Computed properties of YMn6Si4Ge2 (P6/mmm)

This crystal was derived from ScMn6Sn4Ge2 (P6/mmm) by replacing Sc by Y, then replacing Sn by Si.

The geometry is from PBE (VASP, 500 eV cutoff) under symmetry constraints. Single-point runs followed with r2SCAN (VASP). Values from the machine-learned potential MACE-MPA-0 follow a separate relaxation.

Computing times, on virtual CPUs of a shared server
Method | k-points | One run
PBE (VASP) | 8×8×4 | 3 min on 8 CPUs
r2SCAN (VASP) | 8×8×4 | 5.7 min on 6 CPUs
MACE-MPA-0 | n/a | under 1 s on 1 CPU
One run is the wall time to compute the 13-atom cell from scratch, at fixed geometry with those k-points, plus any analysis of its bands, orbitals and charges, which differs between methods.

The formation energy's elemental references include antiferromagnetic fcc Mn. Bulk YMn6Si4Ge2 was computed with parallel spins. At its relaxed geometry under PBE, one antiparallel start ends about 135 meV per magnetic atom higher, and no other order was tried.

The crystal is hexagonal (P6/mmm). Its primitive cell in POSCAR format:
YMn6Si4Ge2
1.0
5.0865 0 0
-2.5432 4.405 0
0 0 7.9892
Y Mn Ge Si
1 6 2 4
Direct
0 0 0
0.5 0 0.2575
0.5 0 0.7425
0 0.5 0.2575
0 0.5 0.7425
0.5 0.5 0.2575
0.5 0.5 0.7425
0.3333 0.6667 0
0.6667 0.3333 0
0.3333 0.6667 0.5
0.6667 0.3333 0.5
0 0 0.3504
0 0 0.6496

Property | Method and value
Formation energy (eV/atom) | PBE gives −0.410, MACE-MPA-0 gives −0.399
Spin moment per atom (μB) | PBE gives 0.86, r2SCAN gives 0.96
Volume per atom (Å³) | PBE gives 13.77, MACE-MPA-0 gives 13.77
Bulk modulus (GPa) | MACE-MPA-0 gives 119

It has no band gap in PBE, and the states at the Fermi level are mainly Mn d.

At 0 K, MACE-MPA-0 finds no imaginary vibration in a supercell of 52 atoms.